NbMnAs (P-62m)

The starting structure is a calculated one from the Alexandria database (agm001048017).

How was it computed?
Structure relaxed by PBEsol in the program VASP. Also run on that structure: the hybrid HSE06 (our DFT code).

Computing times, on virtual CPUs of a shared AMD EPYC server
Method | k-points | One run
PBEsol (VASP) | 5×5×8 | not given
v2-sregTM (VASP) | 5×5×8 | not given
r2SCAN (our DFT code) | 5×5×8 | 59 s on 1 CPU
HSE06 (our DFT code) | 5×5×8 | 72 s on 8 CPUs
HISS (our DFT code) | 5×5×8 | 1.8 min on 8 CPUs
PBEsol+DMFT (w2dynamics) | 12×8×8 | not given
One run is the wall time to compute the 9-atom cell from scratch, at fixed geometry with those k-points, plus any analysis of its bands, orbitals and charges, which differs between methods. DMFT's k-points and times are for primitive cells, which can have fewer atoms, and one run covers its bands and all the iterations of its loop.

The formation energy's elemental references include antiferromagnetic fcc Mn. The anisotropy is the energy with the spins across an axis, as a mean over such directions, less that with them along it. Here that axis is the crystal's main axis of symmetry. It is the spin-orbit part alone, with no dipolar or shape energy, for a perfectly ordered crystal at 0 K, from the magnetic force theorem on a finer k-mesh than the one listed (in the first method, 12×12×18). In tests on 17 metals, PBEsol gave the measured sign for 16, but came within a factor of two for only 10. HSE06 tends to make a metal's bands too wide and its moments too large, so a GGA is often nearer to measurement. Bulk NbMnAs was computed with parallel spins. At its relaxed geometry under PBEsol, the lower of two antiparallel starts ends about 45 meV per magnetic atom lower, so the moment, gap and stability given are not the ground state's. A review of the runs doubts the magnetocrystalline anisotropy (positive for an easy axis), spin moment per atom and volume per atom from PBEsol (VASP), as the cell's symmetry or starting geometry may have kept it from a lower structure.

Where are the atoms?
The crystal is hexagonal, P-62m (No. 189), with a = 6.441 Å, c = 3.526 Å. Its sites are Mn 3g (0, 0.7472, 1/2); As 1a (0, 0, 0), 2d (1/3, 2/3, 1/2); Nb 3f (0, 0.4081, 0).

What does the calculation predict?
Formation energy (eV/atom): PBEsol gives −0.481
Spin moment per atom (μB): PBEsol gives 0.47, HSE06 gives 1.24
Volume per atom (Å³): PBEsol gives 14.07
Magnetocrystalline anisotropy (positive for an easy axis), in meV/atom: PBEsol gives −0.064

It has no band gap in PBEsol, and the states at the Fermi level are mainly Mn d and Nb d. It has none in HSE06 or HISS either. LDA in our DFT code disagrees on the spin moment per atom, giving 0.14 μB. Dynamical mean-field theory (PBEsol+DMFT in w2dynamics; U = 6 eV and J = 0.76 eV on Mn d; U = 3 eV and J = 0.48 eV on Nb d; a static U of 2 eV on As p) describes the paramagnet at 600 K. Such results depend on U and J, and some true Mott insulators stay metals. The paramagnet is a bad metal, in which d electrons of Mn scatter too strongly to form quasiparticles, so it has no mass enhancement. It has unscreened d moments of up to 1.6 μB.

What is known of its stability?
At 0 K, PBEsol in our DFT code finds no imaginary vibration at the zone centre, though the machine-learned potential SevenNet-0 finds it unstable, with imaginary vibration in a supercell of 72 atoms (down to 41i cm⁻¹).